Cr6AlGa2C3 (C2/m)

Cr6AlGa2C3 was modelled from Cr2AlC (R-3m) by replacing 66.7% of the Al by Ga in an ordered pattern.

Method
The geometry is from PBEsol (420 eV cutoff) under symmetry constraints. Values from the machine-learned potential MACE-MPA-0 follow a separate relaxation.

Computing times, on virtual CPUs of a shared Intel Xeon server
Method | k-points | One run
PBEsol | 7×7×5 | 3.2 min on 1 CPU
r2SCAN | 7×7×5 | 1.7 min on 2 CPUs
MACE-MPA-0 | n/a | under 1 s on 1 CPU
PBEsol+DMFT (w2dynamics) | 8×8×6 | not given
One run is the wall time to compute the 12-atom cell from scratch, at fixed geometry with those k-points, plus any analysis of its bands, orbitals and charges, which differs between methods. DMFT's k-points and times are for primitive cells, which can have fewer atoms, and one run covers its bands and all the iterations of its loop.

The formation energy's elemental references include diamond-cubic C. The density of states is a broadened average over interpolated bands, and can be 20% or more from the value at the Fermi level itself. Bulk Cr6AlGa2C3 was computed with parallel spins. At its relaxed geometry under PBEsol, the lower of two antiparallel starts ends about 15 meV per magnetic atom higher, and no other order was tried.

Structure
The crystal is monoclinic (C2/m). Its primitive cell in POSCAR format:
Cr6AlGa2C3
1.0
-0.0012 -4.8886 0.0027
-4.2319 2.4433 -0.0055
1.4045 -0.8109 -6.3446
C Ga Al Cr
3 2 1 6
Direct
0.999 0.4995 0.5
0.3343 0.1672 0.5
0.6667 0.8333 0.5
0.9995 0.9998 0
0.3338 0.6669 0
0.6667 0.3333 0
0.0007 0.7793 0.3341
0.3326 0.4453 0.3341
0.6667 0.1113 0.3347
0.3326 0.8873 0.6659
0.6667 0.5554 0.6653
0.0007 0.2214 0.6659

Stability
At 0 K, PBEsol finds no imaginary vibration at the zone centre.

Properties
Property | Method and value
Formation energy (eV/atom) | PBEsol gives −0.162, MACE-MPA-0 gives −0.181
Spin moment per atom (μB) | PBEsol gives 0.33
Volume per atom (Å³) | PBEsol gives 10.94, MACE-MPA-0 gives 11.07
Bulk modulus (GPa) | PBEsol gives 187, MACE-MPA-0 gives 195
Density of states within 0.4 eV of E_F (states/eV per atom) | PBEsol gives 0.90

It has no band gap in PBEsol, and the states at the Fermi level are mainly Cr d. Dynamical mean-field theory (PBEsol+DMFT in w2dynamics; U = 4.5 eV and J = 0.7 eV on Cr d) describes the paramagnet at 600 K. Such results depend on U and J. The paramagnet is a Fermi liquid. It has a mass enhancement of 1.4 and no large unscreened d moment.